Relaxed structures from a DFT study of interstitial Li in Te (P3121)

They can include metastable forms and reference structures, such as a clean host or a free molecule. Learned potentials proposed many of the starting structures, and made any amorphous part.

A periodic cell (Te54), relaxed in HSE06:
54
Lattice="-13.4167 0 0 -6.7084 -11.6192 0 -6.7084 3.8731 11.8911" pbc="T T T"
Te -18.472 -8.791 0.017
Te -14.022 -8.827 0.02
Te -9.531 -8.789 0.012
Te -11.783 -4.95 0.021
Te -16.24 -4.92 0.024
Te -7.294 -4.921 0.015
Te -9.548 -1.075 0.017
Te -5.062 -1.052 0.016
Te -14.003 -1.036 0.016
Te -16.738 -7.757 1.997
Te -12.285 -7.784 1.992
Te -7.8 -7.756 1.99
Te -14.502 -3.879 1.997
Te -10.042 -3.902 1.992
Te -5.567 -3.888 1.995
Te -12.267 -0.002 1.994
Te -7.813 -0.04 1.996
Te -3.331 -0.016 1.992
Te -9.522 -6.762 3.946
Te -13.982 1.01 3.947
Te -5.052 0.981 3.95
Te -13.984 -6.771 3.955
Te -18.45 -6.745 3.953
Te -16.22 -2.87 3.95
Te -11.744 -2.885 3.956
Te -7.284 -2.898 3.954
Te -9.507 0.978 3.964
Te -22.962 -8.807 5.96
Te -18.467 -8.785 5.962
Te -14.009 -8.811 5.964
Te -20.725 -4.945 5.964
Te -16.227 -4.906 5.96
Te -11.767 -4.93 5.959
Te -18.486 -1.064 5.962
Te -9.533 -1.067 5.968
Te -13.997 -1.029 5.958
Te -21.225 -7.775 7.94
Te -16.737 -7.754 7.942
Te -12.275 -7.77 7.942
Te -18.991 -3.907 7.941
Te -14.495 -3.873 7.94
Te -10.034 -3.898 7.944
Te -16.754 -0.019 7.939
Te -12.264 -0.002 7.939
Te -7.8 -0.026 7.948
Te -22.936 -6.778 9.901
Te -18.459 -6.758 9.898
Te -13.98 -6.75 9.898
Te -20.703 -2.914 9.9
Te -16.218 -2.874 9.895
Te -11.739 -2.875 9.9
Te -18.465 0.973 9.903
Te -13.984 0.994 9.896
Te -9.509 0.991 9.904
